Relaxed structures: Sc2C

In Sc2C, one Sc atom in 18 was replaced by Na, Mg or W. All runs used one cell of 27 atoms, in which the atoms and the lattice relaxed.

Na substituting for Sc in Sc2C (P-3m1), 1 in 18, relaxed in r2SCAN:
{"group": "R3m", "cell": {"a": 10.002, "c": 17.094}, "sites": [["C", "9b", 0.0969, 0.5485, 0.5508], ["C", "9b", 0.1101, 0.555, 0.2226], ["C", "9b", 0.1111, 0.2222, 0.2219], ["Na", "3a", 0, 0, 0.975], ["Sc", "3a", 0, 0, 0.2942], ["Sc", "3a", 0, 0, 0.6282], ["Sc", "9b", 0.218, 0.109, 0.8192], ["Sc", "9b", 0.2207, 0.1104, 0.1494], ["Sc", "9b", 0.2218, 0.4436, 0.1509], ["Sc", "18c", 0.0032, 0.3338, 0.9597]]}

Na substituting for Sc in Sc2C (P-3m1), 1 in 18, relaxed in PBEsol:
{"group": "R3m", "cell": {"a": 9.899, "c": 16.987}, "sites": [["C", "9b", 0.0974, 0.5487, 0.551], ["C", "9b", 0.1097, 0.5549, 0.2225], ["C", "9b", 0.1111, 0.5555, 0.8883], ["Na", "3a", 0, 0, 0.9757], ["Sc", "3a", 0, 0, 0.294], ["Sc", "3a", 0, 0, 0.6281], ["Sc", "9b", 0.2186, 0.1093, 0.8192], ["Sc", "9b", 0.2205, 0.1103, 0.1494], ["Sc", "9b", 0.2221, 0.4442, 0.151], ["Sc", "18c", 0.0031, 0.3344, 0.9597]]}

Na substituting for Sc in Sc2C (P-3m1), 1 in 18, relaxed in r2SCAN+SOC:
{"group": "R3m", "cell": {"a": 9.999, "c": 17.096}, "sites": [["C", "9b", 0.0969, 0.5485, 0.5507], ["C", "9b", 0.1101, 0.5551, 0.2226], ["C", "9b", 0.1111, 0.2222, 0.222], ["Na", "3a", 0, 0, 0.975], ["Sc", "3a", 0, 0, 0.2943], ["Sc", "3a", 0, 0, 0.6283], ["Sc", "9b", 0.218, 0.109, 0.8191], ["Sc", "9b", 0.2207, 0.1103, 0.1494], ["Sc", "9b", 0.2218, 0.4436, 0.1509], ["Sc", "18c", 0.0031, 0.3337, 0.9598]]}

Na substituting for Sc in Sc2C (P-3m1), 1 in 18, relaxed in HSE06:
{"group": "R3m", "cell": {"a": 9.993, "c": 17.052}, "sites": [["C", "9b", 0.0965, 0.5482, 0.5507], ["C", "9b", 0.1103, 0.5552, 0.2226], ["C", "9b", 0.1111, 0.2222, 0.222], ["Na", "3a", 0, 0, 0.9757], ["Sc", "3a", 0, 0, 0.2942], ["Sc", "3a", 0, 0, 0.6283], ["Sc", "9b", 0.2176, 0.1088, 0.8192], ["Sc", "9b", 0.2209, 0.1105, 0.1493], ["Sc", "9b", 0.2216, 0.4432, 0.1507], ["Sc", "18c", 0.0034, 0.3336, 0.9597]]}

Mg substituting for Sc in Sc2C (P-3m1), 1 in 18, relaxed in r2SCAN:
{"group": "R3m", "cell": {"a": 9.964, "c": 16.936}, "sites": [["C", "9b", 0.1047, 0.5523, 0.5535], ["C", "9b", 0.1103, 0.5552, 0.2229], ["C", "9b", 0.1111, 0.5555, 0.8882], ["Mg", "3a", 0, 0, 0.9606], ["Sc", "3a", 0, 0, 0.2948], ["Sc", "3a", 0, 0, 0.6297], ["Sc", "9b", 0.2205, 0.1102, 0.8175], ["Sc", "9b", 0.2219, 0.111, 0.4843], ["Sc", "9b", 0.2221, 0.1111, 0.1491], ["Sc", "18c", 0.0005, 0.3357, 0.6281]]}

Mg substituting for Sc in Sc2C (P-3m1), 1 in 18, relaxed in PBEsol:
{"group": "R3m", "cell": {"a": 9.863, "c": 16.818}, "sites": [["C", "9b", 0.1045, 0.5522, 0.5535], ["C", "9b", 0.11, 0.555, 0.2228], ["C", "9b", 0.1109, 0.5555, 0.8882], ["Mg", "3a", 0, 0, 0.9609], ["Sc", "3a", 0, 0, 0.2947], ["Sc", "3a", 0, 0, 0.6297], ["Sc", "9b", 0.2208, 0.1104, 0.8175], ["Sc", "9b", 0.2215, 0.1108, 0.4843], ["Sc", "9b", 0.2221, 0.111, 0.149], ["Sc", "18c", 0.002, 0.3335, 0.9614]]}

Mg substituting for Sc in Sc2C (P-3m1), 1 in 18, relaxed in r2SCAN+SOC:
{"group": "R3m", "cell": {"a": 9.962, "c": 16.936}, "sites": [["C", "9b", 0.1046, 0.5523, 0.5535], ["C", "9b", 0.1104, 0.5552, 0.2228], ["C", "9b", 0.111, 0.5555, 0.8883], ["Mg", "3a", 0, 0, 0.9606], ["Sc", "3a", 0, 0, 0.2948], ["Sc", "3a", 0, 0, 0.6298], ["Sc", "9b", 0.2205, 0.1102, 0.8174], ["Sc", "9b", 0.222, 0.111, 0.4842], ["Sc", "9b", 0.2222, 0.1111, 0.1491], ["Sc", "18c", 0.0005, 0.3357, 0.6281]]}

Mg substituting for Sc in Sc2C (P-3m1), 1 in 18, relaxed in HSE06:
{"group": "R3m", "cell": {"a": 9.955, "c": 16.899}, "sites": [["C", "9b", 0.1042, 0.5521, 0.5534], ["C", "9b", 0.1105, 0.5552, 0.2229], ["C", "9b", 0.1111, 0.2222, 0.2215], ["Mg", "3a", 0, 0, 0.961], ["Sc", "3a", 0, 0, 0.2949], ["Sc", "3a", 0, 0, 0.6297], ["Sc", "9b", 0.2202, 0.1101, 0.8175], ["Sc", "9b", 0.2222, 0.4444, 0.8158], ["Sc", "9b", 0.2222, 0.4444, 0.1509], ["Sc", "18c", 0.0005, 0.336, 0.6281]]}

W substituting for Sc in Sc2C (P-3m1), 1 in 18, relaxed in r2SCAN:
{"group": "R3m", "cell": {"a": 9.905, "c": 16.718}, "sites": [["C", "9b", 0.104, 0.2081, 0.8921], ["C", "9b", 0.1099, 0.2198, 0.5566], ["C", "9b", 0.1107, 0.5553, 0.8886], ["Sc", "3a", 0, 0, 0.2954], ["Sc", "3a", 0, 0, 0.6298], ["Sc", "9b", 0.2192, 0.4383, 0.4803], ["Sc", "9b", 0.222, 0.444, 0.1494], ["Sc", "9b", 0.2222, 0.4444, 0.8148], ["Sc", "18c", 0.004, 0.3346, 0.6299], ["W", "3a", 0, 0, 0.9499]]}

W substituting for Sc in Sc2C (P-3m1), 1 in 18, relaxed in PBEsol:
{"group": "R3m", "cell": {"a": 9.8, "c": 16.585}, "sites": [["C", "9b", 0.1047, 0.2094, 0.8912], ["C", "9b", 0.1099, 0.2199, 0.5567], ["C", "9b", 0.1106, 0.5553, 0.889], ["Sc", "3a", 0, 0, 0.2959], ["Sc", "3a", 0, 0, 0.6303], ["Sc", "9b", 0.2191, 0.4383, 0.4802], ["Sc", "9b", 0.222, 0.444, 0.1493], ["Sc", "9b", 0.2221, 0.4442, 0.815], ["Sc", "18c", 0.004, 0.3348, 0.63], ["W", "3a", 0, 0, 0.9501]]}

W substituting for Sc in Sc2C (P-3m1), 1 in 18, relaxed in r2SCAN+SOC:
{"group": "R3m", "cell": {"a": 9.903, "c": 16.718}, "sites": [["C", "9b", 0.1041, 0.2081, 0.892], ["C", "9b", 0.1099, 0.2198, 0.5567], ["C", "9b", 0.1106, 0.5553, 0.8885], ["Sc", "3a", 0, 0, 0.2954], ["Sc", "3a", 0, 0, 0.6299], ["Sc", "9b", 0.2192, 0.4383, 0.4803], ["Sc", "9b", 0.2221, 0.4442, 0.1494], ["Sc", "9b", 0.2222, 0.4443, 0.8148], ["Sc", "18c", 0.004, 0.3348, 0.6299], ["W", "3a", 0, 0, 0.95]]}

W substituting for Sc in Sc2C (P-3m1), 1 in 18, relaxed in HSE06:
{"group": "R3m", "cell": {"a": 9.886, "c": 16.698}, "sites": [["C", "9b", 0.1043, 0.2086, 0.8921], ["C", "9b", 0.1099, 0.2197, 0.5566], ["C", "9b", 0.1104, 0.5552, 0.8883], ["Sc", "3a", 0, 0, 0.2952], ["Sc", "3a", 0, 0, 0.6296], ["Sc", "9b", 0.2196, 0.4392, 0.4805], ["Sc", "9b", 0.2221, 0.4442, 0.1496], ["Sc", "9b", 0.2222, 0.1111, 0.1484], ["Sc", "18c", 0.0046, 0.3351, 0.6298], ["W", "3a", 0, 0, 0.9502]]}
